Cubic TaPdCuIn from first principles

TaPdCuIn was built from TiPdCuIn (F-43m) by replacing Ti by Ta.

r2SCAN: meta-GGA DFT (VASP), gave the structure
HSE06: hybrid DFT (VASP), at the r2SCAN geometry
PBEsol: plane-wave DFT (VASP), relaxed for itself
RPA@r2SCAN: random-phase approximation (VASP), at the r2SCAN geometry

Computing times, on virtual CPUs of a shared Intel Xeon server
Method | k-points | One run
r2SCAN (VASP) | 11×11×11 | not given
r2SCAN (GPAW) | 11×11×11 | 3.5 min on 4 CPUs
PBEsol (VASP) | 11×11×11 | not given
MS-PBEl (VASP) | 11×11×11 | not given
LAK (VASP) | 11×11×11 | not given
HSE06 (VASP) | 10×10×10 | not given
M06-SX (VASP) | 10×10×10 | not given
RPA@r2SCAN (VASP) | n/a | not given
PBEsol+DMFT (w2dynamics) | 16×16×16 | not given
One run is the wall time to compute the 4-atom cell from scratch, at fixed geometry with those k-points, plus any analysis of its bands, orbitals and charges, which differs between methods. HSE06 (VASP) takes its exact exchange from every second k-point along each axis. M06-SX (VASP) takes its exact exchange from every second k-point along each axis. The RPA's time for a cell covers about twenty starts of its program, on the primitive cell and several k-meshes, which count as one run. DMFT's k-points and times are for primitive cells, which can have fewer atoms, and one run covers its bands and all the iterations of its loop.

The RPA's numerical error is about 5 meV per atom in a crystal with a clear gap and 15 in one without, or at times three times that, so it doesn't resolve smaller differences. The Fermi velocity is from interpolated bands, which at times puts it 10 to 20% too low. HSE06 tends to make a metal's bands too wide and its moments too large, so a GGA is often nearer to measurement. The density of states is a broadened average over interpolated bands, and can be 20% or more from the value at the Fermi level itself.

The crystal is cubic (F-43m). Its primitive cell in POSCAR format:
TaPdCuIn
1.0
0 3.1843 3.1843
3.1843 0 3.1843
3.1843 3.1843 0
Ta Cu Pd In
1 1 1 1
Direct
0 0 0
0.25 0.25 0.25
0.75 0.75 0.75
0.5 0.5 0.5

Property | Method and value
Formation energy (eV/atom) | r2SCAN gives −0.086, PBEsol gives −0.084, RPA@r2SCAN gives −0.137
Volume per atom (Å³) | r2SCAN gives 16.14, PBEsol gives 15.86
Bulk modulus (GPa) | r2SCAN gives 174, PBEsol gives 177
Density of states at E_F (states/eV per atom) | r2SCAN gives 0.44, HSE06 gives 0.37, PBEsol gives 0.49
Shear modulus (GPa) | r2SCAN gives 39, PBEsol gives 39
Highest phonon at Γ (cm⁻¹) | PBEsol gives 172
Mean Fermi velocity (10⁵ m/s) | r2SCAN gives 4.7, HSE06 gives 5.8, PBEsol gives 4.4

It has no band gap in r2SCAN, and the states at the Fermi level are mainly Ta d and Pd d. It has none in HSE06 or M06-SX either. Dynamical mean-field theory (PBEsol+DMFT in w2dynamics; U = 5.1 eV and J = 0.7 eV on Pd d) describes the paramagnet at 600 K. Such results depend on U and J. The paramagnet is a Fermi liquid. It has a mass enhancement of 1.0 and no large unscreened d moment.

At 0 K, PBEsol finds no imaginary vibration at the zone centre.